Nb3VN5 (Cm)

This crystal was built from Nb4N5 (I4/m) by replacing 25% of the Nb by V in an ordered pattern.

Structure relaxed by r2SCAN in the program VASP. Relaxed separately: PBEsol (VASP) and the machine-learned potential PET-MAD-S 1.6.

Computing times, on virtual CPUs of a shared Intel Xeon server
Method | k-points | One run
r2SCAN (VASP) | 8×8×8 | not given
PBEsol (VASP) | 8×8×8 | not given
TASK (VASP) | 8×8×8 | not given
PET-MAD-S 1.6 | n/a | under 1 s on 1 CPU
PBEsol+DMFT (w2dynamics) | 10×10×10 | 20 min on 16 CPUs
One run is the wall time to compute the 9-atom cell from scratch, at fixed geometry with those k-points, plus any analysis of its bands, orbitals and charges, which differs between methods. DMFT's k-points and times are for primitive cells, which can have fewer atoms, and one run covers its bands and all the iterations of its loop.

The density of states is a broadened average over interpolated bands, and can be 20% or more from the value at the Fermi level itself.

The crystal is monoclinic (Cm). Its primitive cell in extended XYZ format, in Å:
9
Lattice="-3.4 3.3839 2.109 3.4 -3.3839 2.109 3.4064 3.3904 -2.109" pbc="T T T"
N 0.018 0.026 0
N 4.037 1.268 0
N -0.64 2.133 2.109
N 1.357 2.712 0
N 2.082 0.637 2.109
V 1.841 0.647 0
Nb 1.498 2.631 2.109
Nb 0.74 4.862 0
Nb 2.693 -1.355 2.109

Property | Method and value
Formation energy (eV/atom) | r2SCAN gives −1.236, PBEsol gives −1.219, PET-MAD-S 1.6 gives −1.213
Volume per atom (Å³) | r2SCAN gives 10.80, PBEsol gives 10.56, PET-MAD-S 1.6 gives 10.81
Bulk modulus (GPa) | PET-MAD-S 1.6 gives 224
Density of states within 0.4 eV of E_F (states/eV per atom) | r2SCAN gives 0.33, PBEsol gives 0.36

It has no band gap in r2SCAN, and the states at the Fermi level are mainly V d and Nb d. Dynamical mean-field theory (PBEsol+DMFT in w2dynamics; U = 3.1 eV and J = 0.48 eV on Nb d; U = 5.8 eV and J = 0.64 eV on V d; a static U of 6 eV on N p) describes the paramagnet at 600 K. Such results depend on U and J, and some true Mott insulators stay metals. The paramagnet is a Fermi liquid. It has a mass enhancement of 1.5 and no large unscreened d moment.

At 0 K, PET-MAD-S 1.6 finds no imaginary vibration in a supercell of 72 atoms. Its r2SCAN energy of mixing from Nb4N5 and V4N5 in the I4/m structure is +17 meV/atom.